Relaxed structures: La2Au3ZnGa4

One point defect at a time was put into La2Au3ZnGa4: Ga vacancy (site 3 of 3); Au vacancy (4-fold site); H interstitial. The perfect cell has 30 atoms. Its lattice was held, and the atoms relaxed.

La2Au3ZnGa4 (P-4m2), relaxed in r2SCAN:
{"group": "P-4m2", "cell": {"a": 4.401, "c": 10.609}, "sites": [["Au", "1a", 0, 0, 0], ["Au", "2g", 0, 0.5, 0.3697], ["Ga", "1c", 0.5, 0.5, 0.5], ["Ga", "1d", 0, 0, 0.5], ["Ga", "2g", 0, 0.5, 0.1308], ["La", "2g", 0, 0.5, 0.752], ["Zn", "1b", 0.5, 0.5, 0]]}

La2Au3ZnGa4 (P-4m2), relaxed in PBEsol:
{"group": "P-4m2", "cell": {"a": 4.365, "c": 10.523}, "sites": [["Au", "1a", 0, 0, 0], ["Au", "2g", 0, 0.5, 0.3692], ["Ga", "1c", 0.5, 0.5, 0.5], ["Ga", "1d", 0, 0, 0.5], ["Ga", "2g", 0, 0.5, 0.1309], ["La", "2g", 0, 0.5, 0.7515], ["Zn", "1b", 0.5, 0.5, 0]]}

A neutral Ga vacancy (site 3 of 3) in La2Au3ZnGa4 (P-4m2), 30-atom cell, relaxed in r2SCAN:
29
Lattice="4.4006 4.4006 0 -8.8011 4.4006 0 0 0 10.6093" pbc="T T T"
Au -4.401 4.401 0.008
Ga 2.2 4.401 1.303
Ga -6.59 4.403 1.382
Ga -2.211 4.399 1.382
La -4.423 2.214 2.584
La -4.379 6.587 2.584
La 0 2.2 2.664
Au -6.619 4.422 3.932
Au -2.182 4.379 3.932
Au 2.2 4.401 3.864
Ga -2.235 2.177 5.326
Ga -4.401 4.401 5.319
Ga 0.025 4.436 5.314
Ga -6.566 6.624 5.326
Ga -2.2 6.601 5.314
Ga -4.425 8.766 5.314
Au 0 2.2 6.678
Au -4.414 2.21 6.754
Au -4.387 6.591 6.754
La -6.606 4.396 7.985
La -2.195 4.405 7.985
La 2.2 4.401 7.974
Ga 0.103 6.54 9.314
Ga -4.503 6.661 9.314
Au 0.035 0.229 10.545
Au -0.035 4.171 10.545
Zn -1.93 2.21 10.567
Zn 1.93 2.191 10.567
Zn -2.2 6.601 10.607

A neutral Ga vacancy (site 3 of 3) in La2Au3ZnGa4 (P-4m2), 30-atom cell, relaxed in PBEsol:
29
Lattice="4.3654 4.3654 0 -8.7308 4.3654 0 0 0 10.5225" pbc="T T T"
Au -4.365 4.365 0
Ga 2.183 4.365 1.294
Ga -6.54 4.366 1.363
Ga -2.19 4.365 1.363
La -4.387 2.195 2.574
La 0 2.183 2.63
La -4.343 6.536 2.574
Au 2.183 4.365 3.837
Au -2.157 4.336 3.886
Au -6.574 4.395 3.886
Ga -0.021 0.014 5.292
Ga -2.168 2.163 5.302
Ga 2.168 2.203 5.302
Ga -4.365 4.365 5.26
Ga 0.021 4.351 5.292
Ga -2.183 6.548 5.255
Au -4.363 6.548 6.682
Au -0.003 6.548 6.682
Au 0 2.183 6.784
La -6.538 4.345 7.909
La -2.193 4.386 7.909
La 2.183 4.365 7.908
Ga 0.103 6.484 9.229
Ga -4.468 6.613 9.229
Au 0.03 0.228 10.44
Au -0.03 4.137 10.44
Zn -1.91 2.193 10.453
Zn 1.91 2.172 10.453
Zn -2.183 6.548 10.506

A neutral Au vacancy (4-fold site) in La2Au3ZnGa4 (P-4m2), 30-atom cell, relaxed in r2SCAN:
{"group": "C222", "cell": {"a": 6.223, "b": 18.67, "c": 10.609}, "sites": [["Au", "4g", 0, 0.3262, 0], ["Au", "4k", 0.25, 0.25, 0.3795], ["Au", "8l", 0.2485, 0.0808, 0.6404], ["Ga", "2c", 0, 0.5, 0.5], ["Ga", "2d", 0, 0, 0.5], ["Ga", "4h", 0, 0.1613, 0.5], ["Ga", "4h", 0, 0.3392, 0.5], ["Ga", "4k", 0.25, 0.25, 0.1398], ["Ga", "8l", 0.248, 0.0842, 0.8821], ["La", "4k", 0.25, 0.25, 0.7447], ["La", "8l", 0.2471, 0.4169, 0.2405], ["Zn", "2b", 0, 0.5, 0], ["Zn", "4g", 0, 0.1703, 0]]}

A neutral Au vacancy (4-fold site) in La2Au3ZnGa4 (P-4m2), 30-atom cell, relaxed in PBEsol:
{"group": "C222", "cell": {"a": 6.174, "b": 18.521, "c": 10.523}, "sites": [["Au", "4g", 0, 0.3269, 0], ["Au", "4k", 0.25, 0.25, 0.3804], ["Au", "8l", 0.248, 0.0805, 0.6427], ["Ga", "2c", 0, 0.5, 0.5], ["Ga", "2d", 0, 0, 0.5], ["Ga", "4h", 0, 0.1606, 0.5], ["Ga", "4h", 0, 0.3399, 0.5], ["Ga", "4k", 0.25, 0.25, 0.1413], ["Ga", "8l", 0.2418, 0.0828, 0.8846], ["La", "4k", 0.25, 0.25, 0.7435], ["La", "8l", 0.245, 0.4165, 0.2405], ["Zn", "2b", 0, 0.5, 0], ["Zn", "4g", 0, 0.172, 0]]}

A neutral H interstitial in La2Au3ZnGa4 (P-4m2), 30-atom cell, relaxed in r2SCAN:
31
Lattice="4.4006 4.4006 0 -8.8011 4.4006 0 0 0 10.6093" pbc="T T T"
Au -4.431 4.451 0.045
Zn -2.178 6.461 0.013
Au 0.022 0.081 0.064
Au -0.008 4.484 0.054
Ga -6.6 4.181 1.436
Ga 2.201 4.461 1.4
Ga -2.222 4.332 1.459
H 2.195 2.51 1.588
La 0.027 2.204 2.625
La -4.447 6.591 2.633
La -0.006 6.578 2.691
Au -6.622 4.405 3.96
Au -2.211 4.402 3.985
Au 2.204 4.433 3.955
Ga -0.015 0.012 5.349
Ga 2.189 2.218 5.323
Ga -4.42 4.431 5.338
Ga 0.006 4.384 5.336
Ga -2.241 6.612 5.336
Ga -2.177 2.205 5.353
Au -4.412 2.205 6.679
Au 0.013 2.207 6.748
Au -4.432 6.616 6.747
La -6.618 4.402 7.982
La -2.213 4.417 7.971
La 2.197 4.422 8.043
Ga -4.424 2.257 9.217
Ga -0.045 2.271 9.276
Ga -4.378 6.664 9.285
Zn -6.614 6.404 10.525
Zn -2.255 2.252 10.593

A neutral H interstitial in La2Au3ZnGa4 (P-4m2), 30-atom cell, relaxed in PBEsol:
31
Lattice="4.3654 4.3654 0 -8.7308 4.3654 0 0 0 10.5225" pbc="T T T"
Au -4.385 4.402 0.04
Au -0.011 4.434 0.048
Zn -2.158 6.427 0.01
Au 0.018 0.061 0.056
Ga -6.543 4.181 1.418
Ga 2.181 4.435 1.383
Ga -2.201 4.318 1.453
H 2.177 2.402 1.632
La 0.019 2.188 2.608
La -4.403 6.542 2.616
La -0.006 6.534 2.672
Au -6.57 4.374 3.918
Au 2.186 4.394 3.906
Au -2.192 4.371 3.953
Ga -0.016 0.01 5.301
Ga -2.16 2.183 5.306
Ga 2.172 2.203 5.276
Ga 0.011 4.348 5.291
Ga -4.389 4.394 5.293
Ga -2.222 6.566 5.295
Au -4.375 2.187 6.627
Au 0.014 2.186 6.697
Au -4.398 6.563 6.694
La -6.564 4.371 7.922
La -2.195 4.381 7.895
La 2.177 4.385 7.968
Ga -4.389 2.229 9.136
Ga -0.056 2.24 9.199
Ga -4.337 6.598 9.202
Zn -6.563 6.415 10.443
Zn -2.244 2.246 10.513
